Relaxed structures from a DFT study of Au on Al's site in AlN (P63mc)

They can include metastable forms, forms that only their symmetry keeps from distorting, and reference structures, such as a clean host or a free molecule. Many lattices were held, and may come from another functional.

A supercell with the defect (35 Al, 1 Au and 36 N atoms, charge +1, net moment 3 μB), relaxed in r2SCAN:
72
Lattice="9.3154 0 0 4.6577 8.0673 0 0 0 9.952" pbc="T T T"
Al 3.147 1.813 0.028
Al 6.167 1.813 0.027
Au 9.315 1.793 0.022
Al 4.657 4.482 0.008
Al 7.723 4.509 0.028
Al 10.906 4.509 0.027
Al 6.214 7.124 0.027
Al 12.416 7.124 0.028
Al 9.315 7.171 0.008
N 3.104 1.793 1.913
N 6.21 1.793 1.913
N 4.657 4.482 1.903
N 7.763 4.482 1.913
N 10.866 4.482 1.913
N 6.21 7.172 1.913
N 9.315 7.171 1.903
N 12.42 7.172 1.913
N 9.315 1.793 2.146
Al 1.596 0.871 2.549
Al 4.657 0.891 2.502
Al 7.718 0.871 2.549
Al 3.108 3.588 2.505
Al 6.206 3.588 2.505
Al 9.315 3.637 2.549
Al 4.657 6.27 2.505
Al 7.767 6.278 2.502
Al 10.862 6.278 2.502
N 1.563 0.89 4.431
N 4.657 0.894 4.391
N 7.751 0.891 4.431
N 3.108 3.588 4.393
N 6.206 3.588 4.393
N 9.315 3.598 4.431
N 4.657 6.271 4.393
N 7.765 6.276 4.391
N 10.865 6.276 4.391
Al 3.12 1.801 4.985
Al 6.194 1.801 4.985
Al 9.315 1.793 4.976
Al 4.657 4.482 4.989
Al 7.748 4.491 4.985
Al 10.882 4.491 4.985
Al 6.21 7.154 4.985
Al 9.315 7.171 4.988
Al 12.419 7.154 4.985
N 3.117 1.802 6.872
N 6.197 1.802 6.872
N 9.315 1.793 6.894
N 4.657 4.482 6.887
N 7.748 4.488 6.872
N 10.881 4.488 6.872
N 6.208 7.156 6.872
N 9.315 7.171 6.887
N 12.421 7.156 6.872
Al 1.572 0.885 7.398
Al 7.742 0.885 7.398
Al 9.315 3.61 7.398
Al 4.657 0.897 7.468
Al 3.107 3.588 7.467
Al 6.207 3.588 7.467
Al 4.657 6.272 7.467
Al 7.762 6.275 7.468
Al 10.867 6.275 7.468
N 1.729 0.795 9.288
N 7.585 0.794 9.288
N 9.314 3.79 9.288
N 4.657 0.895 9.368
N 3.105 3.586 9.373
N 6.209 3.586 9.373
N 4.657 6.274 9.373
N 7.764 6.276 9.368
N 10.866 6.276 9.368

A supercell with the defect (95 Al, 1 Au and 96 N atoms, charge +1, net moment 3 μB), relaxed in r2SCAN:
192
Lattice="12.4205 0 0 6.2102 10.7565 0 0 0 14.928" pbc="T T T"
Al 3.162 1.814 0.026
Al 6.209 1.798 0.01
Al 9.256 1.812 0.025
Au 12.415 1.788 0.011
Al 4.667 4.487 0.007
Al 7.756 4.487 0.007
Al 10.825 4.522 0.023
Al 14.019 4.521 0.025
Al 6.211 7.163 0.007
Al 9.313 7.17 0.008
Al 12.419 7.175 0.006
Al 15.529 7.168 0.01
Al 7.777 9.802 0.023
Al 17.065 9.8 0.025
Al 10.871 9.857 0.006
Al 13.968 9.857 0.007
N 3.106 1.793 1.913
N 6.21 1.794 1.907
N 9.313 1.792 1.913
N 4.656 4.481 1.906
N 7.765 4.48 1.906
N 10.867 4.483 1.912
N 13.973 4.483 1.912
N 6.21 7.173 1.906
N 9.314 7.17 1.906
N 12.42 7.169 1.906
N 15.527 7.169 1.906
N 7.764 9.859 1.912
N 10.866 9.861 1.906
N 13.974 9.86 1.906
N 17.076 9.858 1.912
N 12.42 1.792 2.138
Al 1.598 0.87 2.548
Al 4.666 0.893 2.505
Al 7.754 0.893 2.505
Al 10.822 0.87 2.549
Al 3.109 3.588 2.512
Al 6.211 3.587 2.5
Al 9.313 3.588 2.511
Al 12.421 3.638 2.548
Al 4.659 6.274 2.5
Al 7.762 6.274 2.499
Al 10.866 6.283 2.504
Al 13.975 6.284 2.504
Al 6.211 8.96 2.511
Al 9.322 8.958 2.504
Al 12.42 8.964 2.497
Al 15.518 8.958 2.504
N 1.563 0.891 4.428
N 4.659 0.897 4.398
N 7.762 0.897 4.398
N 10.858 0.891 4.428
N 3.105 3.586 4.404
N 6.211 3.586 4.394
N 9.317 3.586 4.403
N 12.421 3.597 4.428
N 4.658 6.275 4.394
N 7.763 6.275 4.394
N 10.868 6.275 4.398
N 13.974 6.275 4.398
N 6.211 8.965 4.403
N 9.316 8.963 4.397
N 12.421 8.964 4.392
N 15.526 8.963 4.398
Al 3.115 1.796 5.004
Al 6.21 1.795 4.989
Al 9.305 1.796 5.004
Al 12.42 1.793 4.998
Al 4.661 4.484 4.988
Al 7.76 4.484 4.988
Al 10.86 4.489 5.004
Al 13.98 4.489 5.004
Al 6.21 7.167 4.988
Al 9.314 7.17 4.988
Al 12.42 7.173 4.988
Al 15.527 7.17 4.989
Al 7.765 9.85 5.004
Al 17.076 9.85 5.004
Al 10.87 9.859 4.988
Al 13.971 9.859 4.988
N 3.107 1.793 6.895
N 6.21 1.794 6.883
N 9.312 1.793 6.895
N 12.42 1.792 6.895
N 4.659 4.483 6.883
N 7.76 4.483 6.883
N 10.866 4.484 6.895
N 13.974 4.483 6.895
N 6.21 7.168 6.882
N 9.314 7.17 6.883
N 12.42 7.172 6.883
N 15.526 7.17 6.883
N 7.763 9.857 6.895
N 10.868 9.859 6.883
N 13.971 9.859 6.883
N 17.077 9.857 6.895
Al 1.555 0.895 7.476
Al 4.662 0.894 7.474
Al 7.758 0.894 7.474
Al 10.866 0.895 7.476
Al 3.111 3.589 7.473
Al 6.21 3.586 7.473
Al 9.31 3.589 7.474
Al 12.42 3.588 7.476
Al 4.658 6.274 7.473
Al 7.762 6.274 7.473
Al 10.868 6.28 7.474
Al 13.973 6.28 7.474
Al 6.21 8.958 7.474
Al 9.32 8.961 7.474
Al 12.42 8.964 7.474
Al 15.521 8.961 7.474
N 1.555 0.896 9.378
N 4.662 0.894 9.368
N 7.759 0.894 9.368
N 10.866 0.896 9.378
N 3.111 3.589 9.366
N 6.211 3.586 9.371
N 9.311 3.589 9.367
N 12.421 3.588 9.378
N 4.658 6.275 9.371
N 7.763 6.275 9.371
N 10.869 6.28 9.369
N 13.973 6.28 9.369
N 6.211 8.958 9.367
N 9.32 8.962 9.369
N 12.421 8.964 9.372
N 15.521 8.962 9.368
Al 3.116 1.797 9.942
Al 9.304 1.797 9.942
Al 12.42 1.793 9.942
Al 10.859 4.489 9.943
Al 13.982 4.489 9.942
Al 7.765 9.849 9.943
Al 17.076 9.849 9.942
Al 6.21 1.794 9.956
Al 4.661 4.484 9.958
Al 7.76 4.484 9.958
Al 6.21 7.167 9.958
Al 9.315 7.171 9.957
Al 12.42 7.173 9.958
Al 15.526 7.17 9.956
Al 10.87 9.859 9.958
Al 13.971 9.859 9.958
N 3.117 1.8 11.838
N 9.302 1.8 11.838
N 10.855 4.488 11.839
N 13.986 4.488 11.839
N 7.762 9.846 11.839
N 17.077 9.844 11.838
N 6.209 1.795 11.855
N 12.419 1.792 11.869
N 4.66 4.483 11.859
N 7.76 4.483 11.859
N 6.21 7.168 11.859
N 9.313 7.17 11.855
N 12.42 7.17 11.859
N 15.527 7.169 11.855
N 10.867 9.86 11.859
N 13.973 9.86 11.858
Al 1.576 0.883 12.372
Al 4.663 0.897 12.437
Al 7.757 0.896 12.437
Al 10.843 0.882 12.37
Al 3.11 3.588 12.435
Al 6.21 3.586 12.443
Al 9.311 3.588 12.435
Al 12.421 3.612 12.372
Al 4.658 6.275 12.443
Al 7.763 6.275 12.443
Al 10.865 6.279 12.439
Al 13.976 6.279 12.438
Al 6.21 8.959 12.435
Al 9.318 8.959 12.439
Al 12.42 8.963 12.445
Al 15.522 8.959 12.438
N 1.739 0.792 14.264
N 10.678 0.788 14.263
N 4.674 0.894 14.341
N 7.745 0.894 14.341
N 3.109 3.588 14.344
N 6.211 3.586 14.345
N 9.314 3.587 14.344
N 12.423 3.798 14.264
N 4.659 6.276 14.345
N 7.764 6.275 14.345
N 10.862 6.289 14.341
N 13.979 6.29 14.341
N 15.514 8.95 14.341
N 6.211 8.963 14.344
N 9.325 8.951 14.341
N 12.42 8.963 14.345

A supercell with the defect (35 Al, 1 Au and 36 N atoms, charge +1, net moment 3 μB), relaxed in HSE06 with r2SCAN's correction to the forces for the k-mesh:
72
Lattice="9.3133 0 0 4.6567 8.0656 0 0 0 9.9491" pbc="T T T"
Al 3.149 1.813 0.027
Al 6.165 1.813 0.027
Au 9.314 1.792 0.014
Al 4.657 4.481 0.007
Al 7.721 4.509 0.027
Al 10.905 4.509 0.027
Al 6.213 7.121 0.027
Al 12.413 7.121 0.027
Al 9.314 7.17 0.007
N 3.101 1.79 1.912
N 6.207 1.79 1.911
N 4.654 4.479 1.901
N 7.759 4.478 1.911
N 10.862 4.478 1.911
N 6.206 7.168 1.911
N 9.311 7.167 1.902
N 12.415 7.168 1.912
N 9.31 1.79 2.13
Al 1.596 0.871 2.546
Al 4.656 0.89 2.501
Al 7.717 0.871 2.546
Al 3.108 3.587 2.504
Al 6.204 3.587 2.504
Al 9.313 3.636 2.546
Al 4.656 6.268 2.504
Al 7.766 6.276 2.501
Al 10.86 6.276 2.501
N 1.565 0.893 4.427
N 4.659 0.896 4.389
N 7.753 0.893 4.427
N 3.11 3.589 4.391
N 6.208 3.589 4.391
N 9.316 3.598 4.427
N 4.659 6.272 4.391
N 7.766 6.277 4.389
N 10.865 6.277 4.389
Al 3.119 1.8 4.982
Al 6.194 1.801 4.982
Al 9.313 1.793 4.974
Al 4.657 4.481 4.987
Al 7.747 4.49 4.982
Al 10.88 4.49 4.982
Al 6.21 7.153 4.982
Al 9.313 7.17 4.985
Al 12.417 7.153 4.982
N 3.114 1.799 6.869
N 6.195 1.799 6.869
N 9.311 1.79 6.892
N 4.654 4.479 6.884
N 7.745 4.485 6.869
N 10.876 4.484 6.869
N 6.205 7.152 6.869
N 9.311 7.167 6.884
N 12.417 7.153 6.869
Al 1.573 0.884 7.392
Al 7.74 0.884 7.393
Al 9.313 3.608 7.392
Al 4.656 0.896 7.464
Al 3.107 3.586 7.463
Al 6.206 3.586 7.463
Al 4.656 6.27 7.463
Al 7.76 6.273 7.464
Al 10.866 6.273 7.464
N 1.727 0.799 9.287
N 7.592 0.799 9.288
N 9.316 3.785 9.288
N 4.659 0.896 9.364
N 3.107 3.587 9.369
N 6.211 3.587 9.369
N 4.659 6.275 9.369
N 7.765 6.276 9.365
N 10.866 6.276 9.364

A supercell with the defect (35 Al, 1 Au and 36 N atoms, charge +1, net moment 3 μB), relaxed in PBEsol with r2SCAN's correction to the forces for the k-mesh:
72
Lattice="9.3391 0 0 4.6695 8.0879 0 0 0 9.9644" pbc="T T T"
Al 3.151 1.818 0.026
Al 6.187 1.818 0.026
Au 9.339 1.799 0.018
Al 4.67 4.494 0.006
Al 7.746 4.517 0.025
Al 10.932 4.517 0.025
Al 6.228 7.146 0.025
Al 12.451 7.145 0.027
Al 9.339 7.189 0.007
N 3.11 1.795 1.916
N 6.223 1.795 1.916
N 4.667 4.491 1.905
N 7.779 4.491 1.916
N 10.893 4.491 1.915
N 6.223 7.186 1.916
N 9.336 7.187 1.906
N 12.449 7.186 1.916
N 9.336 1.794 2.135
Al 1.599 0.873 2.544
Al 4.669 0.892 2.503
Al 7.739 0.873 2.545
Al 3.116 3.596 2.506
Al 6.222 3.596 2.506
Al 9.339 3.643 2.544
Al 4.67 6.286 2.506
Al 7.787 6.293 2.503
Al 10.89 6.293 2.503
N 1.57 0.895 4.434
N 4.672 0.898 4.397
N 7.774 0.895 4.434
N 3.119 3.599 4.399
N 6.226 3.599 4.399
N 9.342 3.61 4.434
N 4.673 6.289 4.4
N 7.788 6.295 4.397
N 10.896 6.295 4.397
Al 3.128 1.806 4.988
Al 6.211 1.805 4.989
Al 9.339 1.798 4.975
Al 4.67 4.493 4.994
Al 7.769 4.502 4.988
Al 10.91 4.502 4.989
Al 6.227 7.173 4.989
Al 9.339 7.19 4.993
Al 12.452 7.173 4.988
N 3.122 1.803 6.881
N 6.211 1.804 6.882
N 9.336 1.795 6.894
N 4.667 4.491 6.895
N 7.766 4.497 6.882
N 10.906 4.497 6.882
N 6.221 7.172 6.882
N 9.336 7.187 6.896
N 12.451 7.172 6.881
Al 1.573 0.889 7.407
Al 7.765 0.888 7.406
Al 9.339 3.614 7.407
Al 4.669 0.898 7.476
Al 3.116 3.596 7.475
Al 6.222 3.596 7.475
Al 4.669 6.286 7.475
Al 7.783 6.29 7.476
Al 10.895 6.29 7.476
N 1.721 0.808 9.304
N 7.623 0.807 9.303
N 9.341 3.785 9.303
N 4.672 0.9 9.38
N 3.117 3.598 9.383
N 6.227 3.598 9.383
N 4.673 6.291 9.383
N 7.787 6.294 9.38
N 10.897 6.294 9.38
